Relaxed structures: ScCu2In

In ScCu2In, every Sc atom was replaced by Ti or Y. Each began in the structure of ScCu2In, and the atoms and the lattice relaxed within its symmetry.

TiCu2In (Fm-3m), relaxed in PBEsol (VASP):
{"group": "Fm-3m", "cell": {"a": 6.166}, "sites": [["Cu", "8c", 0.25, 0.25, 0.25], ["In", "4a", 0, 0, 0], ["Ti", "4b", 0, 0, 0.5]]}

TiCu2In (Fm-3m), relaxed in LDA (GPAW):
{"group": "Fm-3m", "cell": {"a": 6.085}, "sites": [["Cu", "8c", 0.25, 0.25, 0.25], ["In", "4a", 0, 0, 0], ["Ti", "4b", 0, 0, 0.5]]}

TiCu2In (Fm-3m), held on the lattice of ScCu2In, relaxed in PBEsol (VASP):
{"group": "Fm-3m", "cell": {"a": 6.321}, "sites": [["Cu", "8c", 0.25, 0.25, 0.25], ["In", "4a", 0, 0, 0], ["Ti", "4b", 0, 0, 0.5]]}

TiCu2In (Fm-3m), held on the lattice of ScCu2In, relaxed in LDA (GPAW):
{"group": "Fm-3m", "cell": {"a": 6.23}, "sites": [["Cu", "8c", 0.25, 0.25, 0.25], ["In", "4a", 0, 0, 0], ["Ti", "4b", 0, 0, 0.5]]}
